Ni8Ge5Si3 (Pm)

The starting structure is that of NiGe (Pnma), with 3/8 of the Ge replaced by Si in one ordered arrangement.

Structure relaxed by PBE in a DFT program. Relaxed separately: the machine-learned potential SevenNet-0.

Computing times, on virtual CPUs of a shared Intel Xeon (Granite Rapids) server
Method | k-points | One run
PBE | 6×9×3 | 4.2 min on 2 CPUs
r2SCAN | 6×9×3 | 10 min on 1 CPU
SevenNet-0 | n/a | under 1 s on 1 CPU
One run is the wall time to compute the 16-atom cell from scratch, at fixed geometry with those k-points, plus any analysis of its bands, orbitals and charges, which differs between methods.

The density of states is a broadened average over interpolated bands, and can be 20% or more from the value at the Fermi level itself. The properties listed below are for a state with no moment on Ni. The k-mesh alone can make changes of about 3% in the density of states, so its trend here is hardly resolved.

The crystal is monoclinic (Pm). Its primitive cell in fractional coordinates:
a, b, c = 5.345, 3.419, 11.519 Å; α, β, γ = 90°, 90°, 90°
Si 0.1832 0.5 0.2948
Si 0.3166 0 0.5439
Si 0.8162 0 0.7039
Ni 0.4772 0 0.3458
Ni 0.4969 0.5 0.1603
Ni 0.0061 0 0.4073
Ni 0.006 0.5 0.0987
Ni 0.5019 0 0.8388
Ni 0.5126 0.5 0.6529
Ni 0.9912 0 0.9017
Ni 0.0115 0.5 0.5941
Ge 0.3098 0 0.0424
Ge 0.6852 0.5 0.4566
Ge 0.8107 0 0.2121
Ge 0.6877 0.5 0.9573
Ge 0.1872 0.5 0.7895

Method | Formation energy (eV/atom) | Volume per atom (Å³) | Bulk modulus (GPa) | Density of states within 0.4 eV of E_F (states/eV per atom)
PBE | −0.367 | 13.16 | n/a | 0.31
SevenNet-0 | −0.375 | 13.08 | 141 | n/a

It has no band gap in PBE.

At 0 K, SevenNet-0 finds no imaginary vibration in a supercell of 64 atoms.